Relaxed structures: Ni6Mn5Fe

In Ni6Mn5Fe, every Ni atom was replaced by Co, Pd or Pt. Each began in the structure of Ni6Mn5Fe, and the atoms and the lattice relaxed within its symmetry.

Ni6Mn5Fe (C2/m), spin-polarized, relaxed in HSE06 (doubtful):
{"group": "C2/m", "cell": {"a": 8.558, "b": 5.587, "c": 7.536, "beta": 119.68}, "sites": [["Fe", "2c", 0, 0, 0.5], ["Mn", "2d", 0, 0.5, 0.5], ["Mn", "8j", 0.0528, 0.2496, 0.8466], ["Ni", "4f", 0.25, 0.25, 0.5], ["Ni", "4i", 0.2047, 0, 0.168], ["Ni", "4i", 0.2072, 0.5, 0.1724]]}

Co6Mn5Fe (C2/m), spin-polarized, relaxed in HSE06 (doubtful):
{"group": "C2/m", "cell": {"a": 8.927, "b": 5.534, "c": 7.977, "beta": 123.67}, "sites": [["Co", "4f", 0.25, 0.25, 0.5], ["Co", "4i", 0.1799, 0, 0.1689], ["Co", "4i", 0.1843, 0.5, 0.1739], ["Fe", "2c", 0, 0, 0.5], ["Mn", "2d", 0, 0.5, 0.5], ["Mn", "8j", 0.0697, 0.2497, 0.8362]]}

Pd6Mn5Fe (C2/m), spin-polarized, not the ground state, relaxed in HSE06:
{"group": "C2/m", "cell": {"a": 9.015, "b": 5.962, "c": 8.166, "beta": 121.25}, "sites": [["Fe", "2c", 0, 0, 0.5], ["Mn", "2d", 0, 0.5, 0.5], ["Mn", "8j", 0.0514, 0.2489, 0.841], ["Pd", "4f", 0.25, 0.25, 0.5], ["Pd", "4i", 0.2006, 0, 0.1624], ["Pd", "4i", 0.2024, 0.5, 0.1653]]}

Pt6Mn5Fe (C2/m), spin-polarized, relaxed in HSE06 (doubtful):
{"group": "C2/m", "cell": {"a": 9.181, "b": 5.783, "c": 8.345, "beta": 122.92}, "sites": [["Fe", "2d", 0, 0.5, 0.5], ["Mn", "2c", 0, 0, 0.5], ["Mn", "8j", 0.0574, 0.2503, 0.844], ["Pt", "4f", 0.25, 0.25, 0.5], ["Pt", "4i", 0.198, 0.5, 0.1671], ["Pt", "4i", 0.2002, 0, 0.1708]]}

Pt6Mn5Fe (C2/m), held on the lattice of Ni6Mn5Fe, spin-polarized, relaxed in PBEsol (doubtful):
{"group": "C2/m", "cell": {"a": 8.585, "b": 4.958, "c": 7.358, "beta": 124.87}, "sites": [["Fe", "2c", 0, 0, 0.5], ["Mn", "2d", 0, 0.5, 0.5], ["Mn", "8j", 0.0763, 0.2501, 0.8211], ["Pt", "4f", 0.25, 0.25, 0.5], ["Pt", "4i", 0.1732, 0.5, 0.1544], ["Pt", "4i", 0.1735, 0, 0.1558]]}

Pt6Mn5Fe (C2/m), held on the lattice of Ni6Mn5Fe, spin-polarized, relaxed in r2SCAN (doubtful):
{"group": "C2/m", "cell": {"a": 8.436, "b": 5.487, "c": 7.357, "beta": 119.27}, "sites": [["Fe", "2d", 0, 0.5, 0.5], ["Mn", "2c", 0, 0, 0.5], ["Mn", "8j", 0.0558, 0.2549, 0.8263], ["Pt", "4f", 0.25, 0.25, 0.5], ["Pt", "4i", 0.1853, 0, 0.1555], ["Pt", "4i", 0.1909, 0.5, 0.1545]]}

Pt6Mn5Fe (C2/m), held on the lattice of Ni6Mn5Fe, spin-polarized, relaxed in HSE06 (doubtful):
{"group": "C2/m", "cell": {"a": 8.557, "b": 5.584, "c": 7.534, "beta": 119.67}, "sites": [["Fe", "2d", 0, 0.5, 0.5], ["Mn", "2c", 0, 0, 0.5], ["Mn", "8j", 0.0499, 0.2504, 0.8328], ["Pt", "4f", 0.25, 0.25, 0.5], ["Pt", "4i", 0.1981, 0.5, 0.1576], ["Pt", "4i", 0.1992, 0, 0.1609]]}
